Relaxed structures: Cu2CdGeTe4

In Cu2CdGeTe4, one Cu atom in 8 was replaced by Mn, Pd or Pt. All runs used one cell of 32 atoms, in which the atoms and the lattice relaxed.

Mn substituting for Cu in Cu2CdGeTe4 (I-42m), 1 in 8, spin-polarized, relaxed in r2SCAN:
{"group": "I-4", "cell": {"a": 8.799, "c": 24.175}, "sites": [["Cd", "8g", 0.2442, 0.7507, 0.6274], ["Cu", "2b", 0, 0, 0.5], ["Cu", "2c", 0, 0.5, 0.25], ["Cu", "2d", 0, 0.5, 0.75], ["Cu", "4e", 0, 0, 0.2494], ["Cu", "4f", 0, 0.5, 0.503], ["Ge", "8g", 0.2462, 0.2495, 0.6261], ["Mn", "2a", 0, 0, 0], ["Te", "8g", 0.0102, 0.2606, 0.0592], ["Te", "8g", 0.0116, 0.2485, 0.5563], ["Te", "8g", 0.013, 0.7496, 0.8057], ["Te", "8g", 0.0136, 0.7508, 0.305]]}

Mn substituting for Cu in Cu2CdGeTe4 (I-42m), 1 in 8, spin-polarized, relaxed in PBEsol:
{"group": "I-4", "cell": {"a": 8.711, "c": 23.897}, "sites": [["Cd", "8g", 0.2458, 0.7499, 0.6267], ["Cu", "2b", 0, 0, 0.5], ["Cu", "2c", 0, 0.5, 0.25], ["Cu", "2d", 0, 0.5, 0.75], ["Cu", "4e", 0, 0, 0.2495], ["Cu", "4f", 0, 0.5, 0.5029], ["Ge", "8g", 0.248, 0.2491, 0.6258], ["Mn", "2a", 0, 0, 0], ["Te", "8g", 0.0092, 0.2578, 0.0572], ["Te", "8g", 0.0111, 0.2484, 0.5558], ["Te", "8g", 0.0115, 0.7506, 0.3047], ["Te", "8g", 0.0121, 0.7497, 0.8052]]}

Pd substituting for Cu in Cu2CdGeTe4 (I-42m), 1 in 8, relaxed in r2SCAN:
{"group": "I-4", "cell": {"a": 8.725, "c": 24.214}, "sites": [["Cd", "8g", 0.2471, 0.7513, 0.6255], ["Cu", "2b", 0, 0, 0.5], ["Cu", "2c", 0, 0.5, 0.25], ["Cu", "2d", 0, 0.5, 0.75], ["Cu", "4e", 0, 0, 0.2478], ["Cu", "4f", 0, 0.5, 0.0001], ["Ge", "8g", 0.2463, 0.7491, 0.3743], ["Pd", "2a", 0, 0, 0], ["Te", "8g", 0.012, 0.2538, 0.0578], ["Te", "8g", 0.0125, 0.7523, 0.3048], ["Te", "8g", 0.0149, 0.7488, 0.8071], ["Te", "8g", 0.0158, 0.2496, 0.5563]]}

Pd substituting for Cu in Cu2CdGeTe4 (I-42m), 1 in 8, relaxed in PBEsol:
{"group": "I-4", "cell": {"a": 8.646, "c": 24.057}, "sites": [["Cd", "8g", 0.2459, 0.7516, 0.6256], ["Cu", "2b", 0, 0, 0.5], ["Cu", "2c", 0, 0.5, 0.25], ["Cu", "2d", 0, 0.5, 0.75], ["Cu", "4e", 0, 0, 0.2478], ["Cu", "4f", 0, 0.5, 0.5002], ["Ge", "8g", 0.2466, 0.7486, 0.3743], ["Pd", "2a", 0, 0, 0], ["Te", "8g", 0.009, 0.254, 0.0572], ["Te", "8g", 0.0109, 0.7522, 0.3041], ["Te", "8g", 0.0127, 0.7488, 0.8065], ["Te", "8g", 0.0145, 0.2495, 0.5555]]}

Pt substituting for Cu in Cu2CdGeTe4 (I-42m), 1 in 8, relaxed in r2SCAN:
{"group": "I-4", "cell": {"a": 8.719, "c": 24.246}, "sites": [["Cd", "8g", 0.245, 0.7512, 0.6257], ["Cu", "2b", 0, 0, 0.5], ["Cu", "2c", 0, 0.5, 0.25], ["Cu", "2d", 0, 0.5, 0.75], ["Cu", "4e", 0, 0, 0.2481], ["Cu", "4f", 0, 0.5, 0.5004], ["Ge", "8g", 0.2473, 0.7477, 0.3744], ["Pt", "2a", 0, 0, 0], ["Te", "8g", 0.0091, 0.2526, 0.0572], ["Te", "8g", 0.0129, 0.7519, 0.305], ["Te", "8g", 0.0144, 0.7491, 0.807], ["Te", "8g", 0.0168, 0.2494, 0.5563]]}

Pt substituting for Cu in Cu2CdGeTe4 (I-42m), 1 in 8, relaxed in PBEsol:
{"group": "I-4", "cell": {"a": 8.641, "c": 24.114}, "sites": [["Cd", "8g", 0.2436, 0.7517, 0.626], ["Cu", "2b", 0, 0, 0.5], ["Cu", "2c", 0, 0.5, 0.25], ["Cu", "2d", 0, 0.5, 0.75], ["Cu", "4e", 0, 0, 0.2479], ["Cu", "4f", 0, 0.5, 0.5008], ["Ge", "8g", 0.2474, 0.7475, 0.3743], ["Pt", "2a", 0, 0, 0], ["Te", "8g", 0.0061, 0.2536, 0.0569], ["Te", "8g", 0.0112, 0.752, 0.3042], ["Te", "8g", 0.0122, 0.7489, 0.8064], ["Te", "8g", 0.0155, 0.2492, 0.5556]]}
